Crystal record: Nd6RuFe6In16 (I4/mmm)

The starting structure is that of Sc6Ru7Ga16 (Fm-3m), with Sc replaced by Nd, the Ru on one of its sites replaced by Fe, and Ga replaced by In.

Method
VASP relaxed the atoms and the lattice in PBE, with PBE PAW potentials (Fe_pv, Ru_pv, In_d, Nd_3), a 520 eV cutoff, Gaussian smearing of 0.1 eV and 3×3×3 k-points along the computed cell's own vectors. The spins are collinear and spin–orbit coupling is left out, so no moment has an orbital part. An atom's moment is the part within a sphere round it, so the atoms' moments needn't add up to the cell's. In a test, such moments on V to Ni lay typically 0.2 to 0.4 μB from measured ordered moments. In a test, a search of spin orders like the one below ended with antiparallel spins for three in four known antiferromagnets, and with parallel ones for seven in eight ferromagnets.

Computing times, on virtual CPUs of a shared Intel Xeon server
Method | k-points | Work | Runs | Total CPU time
PBE (VASP) | 3×3×3 | 1 cell of 29 atoms, relaxed | 8 | 13 h
A total includes any relaxation, mostly from another method's geometry, and further runs for band edges, spin states, other properties or references, whose cells and meshes can differ.

The relaxed crystal lies within 0.1 Å of the higher symmetry Fm-3m. In a test of crystals so near a higher symmetry, about one in twenty had stopped over 1 meV per atom short of its minimum. The 4f electrons of Nd are frozen in the core, as in Nd³⁺, so no computed moment includes theirs. By Hund's rules the free ion has 3.27 μB, from spin and orbit together, and a crystal's field can lower that. The PBE formation energy is against the pure elements, each relaxed by the same method, and has no fitted corrections. In a test on known compounds, such values lay typically 0.05 eV per atom from measured enthalpies, and over 0.18 in one case of ten. It doesn't show whether the crystal is stable against other compounds.

Results
Net spin moment of the 29-atom cell, without the 4f electrons of Nd: PBE gives 0.00 μB
Formation energy: PBE gives −0.101 eV/atom
Volume: PBE gives 22.42 Å³ per atom

In PBE the state given has antiparallel spins that cancel, and no gap or one of under 0.1 eV. Its spins started with sizes of 3 μB on Fe. The crystal was first relaxed from a start with parallel spins, and two other patterns of signs were then tried at that geometry. The lower lay 24 meV per atom of Fe below the first state, so it was relaxed in its turn and is the one given. The first had parallel spins, with a net moment of 12.16 μB for this cell. An order that wasn't tried may lie lower. The relaxation kept the symmetry of the atoms and their starting spins. Any distortions of under 0.02 Å were then averaged out. The crystal started in the space group Fm-3m and ended in I4/mmm. That change may belong to this one state at 0 K, and need not be seen in a sample.

Structure
The crystal is tetragonal (I4/mmm). Its 29-atom cell in extended XYZ format, in Å:
29
Lattice="0 6.8907 6.8693 6.8693 0 6.8693 6.8693 6.8907 0" pbc="T T T"
Fe 6.869 3.445 3.435
Fe 0 3.445 3.435
Fe 3.435 6.891 3.435
Fe 3.435 3.445 6.869
Fe 3.435 0 3.435
Fe 3.435 3.445 0
Ru 6.869 6.891 6.869
In 9.083 9.123 11.525
In 11.525 11.549 11.525
In 11.525 9.123 9.083
In 9.083 11.549 9.083
In 2.213 2.232 2.213
In 4.656 4.658 2.213
In 4.656 2.232 4.656
In 2.213 4.658 4.656
In 8.522 8.541 8.522
In 5.217 5.241 8.522
In 8.522 5.241 5.217
In 5.217 8.541 5.217
In 5.217 5.241 5.217
In 8.522 8.541 5.217
In 8.522 5.241 8.522
In 5.217 8.541 8.522
Nd 10.831 6.891 6.869
Nd 2.907 6.891 6.869
Nd 6.869 10.834 6.869
Nd 6.869 6.891 10.831
Nd 6.869 2.947 6.869
Nd 6.869 6.891 2.907

Spin moments in μB, without the 4f electrons of Nd, in the same order of atoms:
PBE: 2.43 2.43 2.40 −2.43 −2.40 −2.43 0.00 −0.01 0.01 −0.01 0.01 0.01 −0.01 0.01 −0.01 −0.02 0.02 0.02 −0.02 −0.02 0.02 −0.02 0.02 0.00 0.00 0.00 0.00 0.00 0.00